Crystal record: K2FeSi2O6 (C2221)

The starting structure is that of K2ZnGe2O6 (C2221), with Zn replaced by Fe, and Ge replaced by Si.

Method
VASP relaxed the atoms and the lattice in PBE+U, with PBE PAW potentials (O, Si, K_sv, Fe_pv), a 520 eV cutoff, Gaussian smearing of 0.05 eV, U = 5.3 eV on Fe d and 4×4×2 k-points along the computed cell's own vectors. r2SCAN was run once at that geometry, with no U, from the same starting spins. The spins are collinear and spin–orbit coupling is left out, so no moment has an orbital part. An atom's moment is the part within a sphere round it, so the atoms' moments needn't add up to the cell's. In a test, such moments on V to Ni lay typically 0.2 to 0.4 μB from measured ordered moments. In a test, a search of spin orders like the one below ended with antiparallel spins for three in four known antiferromagnets, and with parallel ones for seven in eight ferromagnets.

Computing times, on virtual CPUs of a shared Intel Xeon server
Method | k-points | Work | Runs | Total CPU time
PBE+U (VASP) | 4×4×2 | 1 cell of 22 atoms, relaxed | 8 | 3 h
r2SCAN (VASP) | 4×4×2 | 1 cell of 22 atoms, fixed geometry | 1 | 48 min
A total includes any relaxation, mostly from another method's geometry, and further runs for band edges, spin states, other properties or references, whose cells and meshes can differ.

The PBE+U formation energy is against the pure elements, each relaxed by the same method but with no U on Fe. It includes the fitted corrections of Wang et al. (2021) that the Materials Project uses: −0.687 eV for each O and −2.256 eV for each Fe. In a test on known compounds, such values lay typically 0.05 eV per atom from measured enthalpies, and over 0.18 in one case of ten. It doesn't show whether the crystal is stable against other compounds.

Results
Net spin moment of the 22-atom cell: PBE+U gives 8.00 μB, r2SCAN gives 8.00 μB
Formation energy: PBE+U gives −2.683 eV/atom
Volume: PBE+U gives 15.59 Å³ per atom

In PBE+U the state given has parallel spins, and a gap at the computed k-points. Its spins started with sizes of 5 μB on Fe. The crystal was first relaxed from a start with parallel spins, and one other pattern of signs was then tried at that geometry. The first state is the one given. The other had antiparallel spins that cancel, and lay within 1 meV per atom of Fe of it, above or below. So small a difference leaves the true order open. The relaxation kept the symmetry of the atoms and their starting spins. Any distortions of under 0.02 Å were then averaged out.

Structure
The crystal is orthorhombic (C2221). Its 22-atom cell in POSCAR format:
K2FeSi2O6
1.0
3.305 -4.9979 0
3.305 4.9979 0
0 0 10.3823
O Si K Fe
12 4 4 2
Direct
0.635 0.956 0.3203
0.5593 0.7344 0.6264
0.7344 0.5593 0.3736
0.365 0.044 0.8203
0.9737 0.9737 0.5
0.4407 0.2656 0.1264
0.062 0.938 0.25
0.2656 0.4407 0.8736
0.0263 0.0263 0
0.938 0.062 0.75
0.044 0.365 0.1797
0.956 0.635 0.6797
0.8391 0.8524 0.359
0.1476 0.1609 0.141
0.1609 0.1476 0.859
0.8524 0.8391 0.641
0.7616 0.4101 0.9214
0.5899 0.2384 0.5786
0.2384 0.5899 0.4214
0.4101 0.7616 0.0786
0.7061 0.2939 0.25
0.2939 0.7061 0.75

Spin moments in μB, in the same order of atoms:
PBE+U: 0.03 0.03 0.03 0.03 0.00 0.03 0.00 0.03 0.00 0.00 0.03 0.03 0.01 0.01 0.01 0.01 0.00 0.00 0.00 0.00 3.71 3.71
r2SCAN: 0.05 0.06 0.06 0.05 0.00 0.06 0.00 0.06 0.00 0.00 0.05 0.05 0.01 0.01 0.01 0.01 0.00 0.00 0.00 0.00 3.58 3.58